Relaxed structures: ZnAlGaSe3Te

In ZnAlGaSe3Te, every Al atom was replaced by Sc or In. Each began in the structure of ZnAlGaSe3Te, and the atoms and the lattice relaxed within its symmetry.

ZnAlGaSe3Te (P1), relaxed in PBEsol+U (VASP):
7
Lattice="5.6048 0.0035 0.0011 -0.1154 5.6227 -0.0081 -2.693 -2.7115 5.5539" pbc="T T T"
Al 2.643 2.908 0.006
Zn -0.107 5.615 0
Se 1.384 1.422 1.431
Se 4.011 4.316 1.421
Ga -0.13 2.847 2.705
Te 1.557 -1.148 3.996
Se -1.525 1.429 4.102

ZnScGaSe3Te (P1), relaxed in PBEsol (our DFT code):
7
Lattice="5.9764 0.0778 0.0508 -0.0492 5.7748 -0.0691 -2.8593 -2.8784 5.502" pbc="T T T"
Sc 2.815 3.102 0.107
Se 1.389 1.415 1.406
Se 4.527 4.486 1.423
Ga -0.067 2.89 2.666
Se -1.555 1.46 3.932
Te 1.635 -1.294 3.981
Zn 3.073 2.967 5.445

ZnScGaSe3Te (P1), relaxed in PBEsol+U (VASP):
7
Lattice="5.9878 0.0832 0.0572 -0.0442 5.7739 -0.0731 -2.8609 -2.8849 5.4547" pbc="T T T"
Sc 2.823 3.109 0.113
Se 1.382 1.404 1.377
Se 4.557 4.499 1.4
Ga -0.063 2.888 2.642
Se -1.563 1.467 3.904
Te 1.647 -1.309 3.96
Zn 3.092 2.961 5.406

ZnInGaSe3Te (P1), relaxed in PBEsol+U (VASP):
7
Lattice="5.7787 -0.01 0.0117 -0.1326 5.7714 -0.0171 -2.7596 -2.7848 5.5939" pbc="T T T"
Zn 0.008 -0.003 0.015
Se 1.318 1.394 1.515
Se 4.23 4.478 1.502
Ga -0.143 2.926 2.72
Te 1.686 -1.283 3.966
Se -1.638 1.561 4.064
In -0.027 0.178 5.58

ZnScGaSe3Te (P1), held on the lattice of ZnAlGaSe3Te, relaxed in r2SCAN (our DFT code):
7
Lattice="5.6856 0.0027 0.0019 -0.1179 5.7101 -0.0033 -2.7306 -2.7483 5.5911" pbc="T T T"
Sc 2.654 2.997 0.038
Se 1.332 1.398 1.501
Se 4.189 4.421 1.485
Ga -0.127 2.882 2.729
Te 1.586 -1.247 4.01
Se -1.605 1.513 4.027
Zn -2.814 2.957 5.577

ZnScGaSe3Te (P1), held on the lattice of ZnAlGaSe3Te, relaxed in PBEsol (our DFT code):
7
Lattice="5.6204 0.0028 0 -0.1164 5.64 -0.0067 -2.7013 -2.7181 5.5589" pbc="T T T"
Sc 2.614 2.981 0.039
Se 1.358 1.349 1.508
Se 4.118 4.408 1.498
Ga -0.127 2.838 2.711
Te 1.588 -1.205 3.98
Se -1.633 1.446 3.963
Zn -2.769 2.909 5.536

ZnScGaSe3Te (P1), held on the lattice of ZnAlGaSe3Te, relaxed in PBEsol+U (VASP):
7
Lattice="5.6052 0.0037 0.001 -0.1152 5.623 -0.0081 -2.6933 -2.7116 5.5538" pbc="T T T"
Sc 2.606 2.971 0.035
Se 1.347 1.332 1.496
Se 4.119 4.405 1.482
Ga -0.126 2.828 2.708
Te 1.596 -1.212 3.986
Se -1.642 1.456 3.971
Zn -2.758 2.897 5.538
